Relaxed structures: In3Bi3Se8

In In3Bi3Se8, one Bi atom in 6 was replaced by Ge, Sb or Pb. All runs used one cell of 28 atoms, in which the atoms and the lattice relaxed.

In3Bi3Se8 (R-3m), relaxed in HSE06:
{"group": "R-3m", "cell": {"a": 8.492, "c": 20.454}, "sites": [["Bi", "9d", 0, 0.5, 0.5], ["In", "3a", 0, 0, 0], ["In", "6c", 0, 0, 0.38], ["Se", "6c", 0, 0, 0.2472], ["Se", "18h", 0.0215, 0.5108, 0.7478]]}

Ge substituting for Bi in In3Bi3Se8 (R-3m), 1 in 6, relaxed in r2SCAN:
{"group": "C2/m", "cell": {"a": 14.527, "b": 8.467, "c": 14.429, "beta": 110.11}, "sites": [["Bi", "2d", 0, 0.5, 0.5], ["Bi", "4e", 0.25, 0.25, 0], ["Bi", "4f", 0.25, 0.25, 0.5], ["Ge", "2a", 0, 0, 0], ["In", "4i", 0.0624, 0.5, 0.1758], ["In", "4i", 0.0658, 0, 0.6856], ["In", "4i", 0.2429, 0, 0.2456], ["Se", "4i", 0.121, 0, 0.8813], ["Se", "4i", 0.1254, 0.5, 0.3764], ["Se", "4i", 0.1305, 0, 0.3714], ["Se", "4i", 0.1328, 0.5, 0.8698], ["Se", "8j", 0.1248, 0.2314, 0.1234], ["Se", "8j", 0.1327, 0.2655, 0.6307]]}

Ge substituting for Bi in In3Bi3Se8 (R-3m), 1 in 6, relaxed in PBEsol:
{"group": "C2/m", "cell": {"a": 14.397, "b": 8.412, "c": 14.362, "beta": 110.17}, "sites": [["Bi", "2d", 0, 0.5, 0.5], ["Bi", "4e", 0.25, 0.25, 0], ["Bi", "4f", 0.25, 0.25, 0.5], ["Ge", "2a", 0, 0, 0], ["In", "4i", 0.0628, 0.5, 0.1763], ["In", "4i", 0.0671, 0, 0.6863], ["In", "4i", 0.2418, 0, 0.2452], ["Se", "4i", 0.1196, 0, 0.8823], ["Se", "4i", 0.1254, 0.5, 0.3767], ["Se", "4i", 0.1305, 0, 0.3711], ["Se", "4i", 0.1336, 0.5, 0.8691], ["Se", "8j", 0.1235, 0.23, 0.1222], ["Se", "8j", 0.1337, 0.267, 0.6316]]}

Ge substituting for Bi in In3Bi3Se8 (R-3m), 1 in 6, relaxed in HSE06:
{"group": "C2/m", "cell": {"a": 14.528, "b": 8.448, "c": 14.408, "beta": 110.06}, "sites": [["Bi", "2d", 0, 0.5, 0.5], ["Bi", "4e", 0.25, 0.25, 0], ["Bi", "4f", 0.25, 0.25, 0.5], ["Ge", "2a", 0, 0, 0], ["In", "4i", 0.0621, 0.5, 0.1761], ["In", "4i", 0.0656, 0, 0.6858], ["In", "4i", 0.2429, 0, 0.2457], ["Se", "4i", 0.1217, 0, 0.8817], ["Se", "4i", 0.1257, 0.5, 0.3771], ["Se", "4i", 0.131, 0, 0.3718], ["Se", "4i", 0.1333, 0.5, 0.8701], ["Se", "8j", 0.1255, 0.2315, 0.1237], ["Se", "8j", 0.1327, 0.2659, 0.6303]]}

Sb substituting for Bi in In3Bi3Se8 (R-3m), 1 in 6, relaxed in r2SCAN:
{"group": "C2/m", "cell": {"a": 14.519, "b": 8.586, "c": 14.505, "beta": 110.08}, "sites": [["Bi", "2a", 0, 0, 0], ["Bi", "4e", 0.25, 0.25, 0], ["Bi", "4f", 0.25, 0.25, 0.5], ["In", "4i", 0.0629, 0, 0.679], ["In", "4i", 0.0643, 0.5, 0.1807], ["In", "4i", 0.2475, 0.5, 0.7486], ["Sb", "2d", 0, 0.5, 0.5], ["Se", "4i", 0.1238, 0.5, 0.3795], ["Se", "4i", 0.1266, 0, 0.8781], ["Se", "4i", 0.1326, 0.5, 0.8721], ["Se", "4i", 0.134, 0, 0.3718], ["Se", "8j", 0.1272, 0.2686, 0.6261], ["Se", "8j", 0.1318, 0.2329, 0.1301]]}

Sb substituting for Bi in In3Bi3Se8 (R-3m), 1 in 6, relaxed in PBEsol:
{"group": "C2/m", "cell": {"a": 14.427, "b": 8.522, "c": 14.416, "beta": 110.11}, "sites": [["Bi", "2a", 0, 0, 0], ["Bi", "4e", 0.25, 0.25, 0], ["Bi", "4f", 0.25, 0.25, 0.5], ["In", "4i", 0.0625, 0, 0.6789], ["In", "4i", 0.0644, 0.5, 0.1808], ["In", "4i", 0.2471, 0.5, 0.7485], ["Sb", "2d", 0, 0.5, 0.5], ["Se", "4i", 0.1235, 0.5, 0.38], ["Se", "4i", 0.1266, 0, 0.8783], ["Se", "4i", 0.1328, 0.5, 0.8718], ["Se", "4i", 0.1346, 0, 0.3712], ["Se", "8j", 0.1272, 0.269, 0.6259], ["Se", "8j", 0.1323, 0.2323, 0.1304]]}

Sb substituting for Bi in In3Bi3Se8 (R-3m), 1 in 6, relaxed in HSE06:
{"group": "C2/m", "cell": {"a": 14.502, "b": 8.563, "c": 14.513, "beta": 110.09}, "sites": [["Bi", "2a", 0, 0, 0], ["Bi", "4e", 0.25, 0.25, 0], ["Bi", "4f", 0.25, 0.25, 0.5], ["In", "4i", 0.063, 0, 0.6798], ["In", "4i", 0.0644, 0.5, 0.1816], ["In", "4i", 0.2475, 0.5, 0.7486], ["Sb", "2d", 0, 0.5, 0.5], ["Se", "4i", 0.1238, 0.5, 0.3804], ["Se", "4i", 0.1267, 0, 0.879], ["Se", "4i", 0.1332, 0.5, 0.8722], ["Se", "4i", 0.1347, 0, 0.3719], ["Se", "8j", 0.1274, 0.2693, 0.6257], ["Se", "8j", 0.1321, 0.2324, 0.1298]]}

Pb substituting for Bi in In3Bi3Se8 (R-3m), 1 in 6, relaxed in r2SCAN:
{"group": "C2/m", "cell": {"a": 14.707, "b": 8.472, "c": 14.503, "beta": 109.81}, "sites": [["Bi", "2d", 0, 0.5, 0.5], ["Bi", "4e", 0.25, 0.25, 0], ["Bi", "4f", 0.25, 0.25, 0.5], ["In", "4i", 0.0624, 0, 0.6816], ["In", "4i", 0.0632, 0.5, 0.1795], ["In", "4i", 0.249, 0, 0.2488], ["Pb", "2a", 0, 0, 0], ["Se", "4i", 0.1259, 0.5, 0.3786], ["Se", "4i", 0.1297, 0, 0.8761], ["Se", "4i", 0.1309, 0.5, 0.8707], ["Se", "4i", 0.1323, 0, 0.3714], ["Se", "8j", 0.1307, 0.265, 0.6277], ["Se", "8j", 0.1361, 0.2398, 0.1326]]}

Pb substituting for Bi in In3Bi3Se8 (R-3m), 1 in 6, relaxed in PBEsol:
{"group": "C2/m", "cell": {"a": 14.584, "b": 8.416, "c": 14.431, "beta": 109.77}, "sites": [["Bi", "2d", 0, 0.5, 0.5], ["Bi", "4e", 0.25, 0.25, 0], ["Bi", "4f", 0.25, 0.25, 0.5], ["In", "4i", 0.0626, 0, 0.6818], ["In", "4i", 0.0635, 0.5, 0.18], ["In", "4i", 0.2491, 0, 0.2489], ["Pb", "2a", 0, 0, 0], ["Se", "4i", 0.1261, 0.5, 0.3789], ["Se", "4i", 0.1295, 0, 0.8767], ["Se", "4i", 0.1315, 0.5, 0.8704], ["Se", "4i", 0.1327, 0, 0.371], ["Se", "8j", 0.1312, 0.2661, 0.6282], ["Se", "8j", 0.1359, 0.2385, 0.1324]]}

Pb substituting for Bi in In3Bi3Se8 (R-3m), 1 in 6, relaxed in HSE06:
{"group": "C2/m", "cell": {"a": 14.692, "b": 8.459, "c": 14.491, "beta": 109.78}, "sites": [["Bi", "2a", 0, 0, 0], ["Bi", "4e", 0.25, 0.25, 0], ["Bi", "4f", 0.25, 0.25, 0.5], ["In", "4i", 0.0624, 0.5, 0.1819], ["In", "4i", 0.0634, 0, 0.68], ["In", "4i", 0.2491, 0.5, 0.749], ["Pb", "2d", 0, 0.5, 0.5], ["Se", "4i", 0.1262, 0, 0.8794], ["Se", "4i", 0.1304, 0.5, 0.3766], ["Se", "4i", 0.1312, 0, 0.3711], ["Se", "4i", 0.1326, 0.5, 0.8719], ["Se", "8j", 0.1307, 0.2346, 0.1273], ["Se", "8j", 0.1366, 0.2603, 0.6327]]}
